Relaxed structures: YSc4N5

Biaxial strain was applied to YSc4N5 in the (0001) plane. Positive strain is tensile. Indices refer to the conventional cell of the ordered crystal (R-3m). On the cubic axes of the simpler crystal in which Sc and Y aren't told apart, (0001) is of the type {111}. The atoms and the rest of the lattice relaxed, so that the only stress is the imposed one.

YSc4N5 (R-3m), -1.5% biaxial strain in the (0001) plane, relaxed in PBEsol (VASP):
{"group": "R-3m", "cell": {"a": 3.171, "c": 39.704}, "sites": [["N", "3b", 0, 0, 0.5], ["N", "6c", 0, 0, 0.1017], ["N", "6c", 0, 0, 0.2966], ["Sc", "6c", 0, 0, 0.1992], ["Sc", "6c", 0, 0, 0.4026], ["Y", "3a", 0, 0, 0]]}

YSc4N5 (R-3m), -3% biaxial strain in the (0001) plane, relaxed in PBEsol (VASP):
{"group": "R-3m", "cell": {"a": 3.122, "c": 39.989}, "sites": [["N", "3b", 0, 0, 0.5], ["N", "6c", 0, 0, 0.1017], ["N", "6c", 0, 0, 0.2965], ["Sc", "6c", 0, 0, 0.1991], ["Sc", "6c", 0, 0, 0.4026], ["Y", "3a", 0, 0, 0]]}

YSc4N5 (R-3m), -4.5% biaxial strain in the (0001) plane, relaxed in PBEsol (VASP):
{"group": "R-3m", "cell": {"a": 3.074, "c": 40.282}, "sites": [["N", "3b", 0, 0, 0.5], ["N", "6c", 0, 0, 0.1018], ["N", "6c", 0, 0, 0.2964], ["Sc", "6c", 0, 0, 0.1991], ["Sc", "6c", 0, 0, 0.4026], ["Y", "3a", 0, 0, 0]]}

YSc4N5 (R-3m), -4.5% biaxial strain in the (0001) plane, other dimensions held, relaxed in PBEsol (VASP):
{"group": "R-3m", "cell": {"a": 3.074, "c": 39.422}, "sites": [["N", "3b", 0, 0, 0.5], ["N", "6c", 0, 0, 0.1018], ["N", "6c", 0, 0, 0.2963], ["Sc", "6c", 0, 0, 0.1991], ["Sc", "6c", 0, 0, 0.4027], ["Y", "3a", 0, 0, 0]]}
